Relaxed structures: LaRh3B2

In LaRh3B2, a fraction x of the La atoms was replaced by Lu. Every composition used one cell of 12 atoms with 2 of these sites, and the atoms and the lattice relaxed.

LaLuRh6B4 (P6/mmm), relaxed in PBE:
{"group": "P6/mmm", "cell": {"a": 5.427, "c": 6.338}, "sites": [["B", "2c", "1/3", "2/3", 0], ["B", "2d", "1/3", "2/3", 0.5], ["La", "1b", 0, 0, 0.5], ["Lu", "1a", 0, 0, 0], ["Rh", "6i", 0, 0.5, 0.2429]]}

LuRh3B2 (P6/mmm), relaxed in r2SCAN:
{"group": "P6/mmm", "cell": {"a": 5.338, "c": 3.128}, "sites": [["B", "2c", "1/3", "2/3", 0], ["Lu", "1a", 0, 0, 0], ["Rh", "3g", 0, 0.5, 0.5]]}
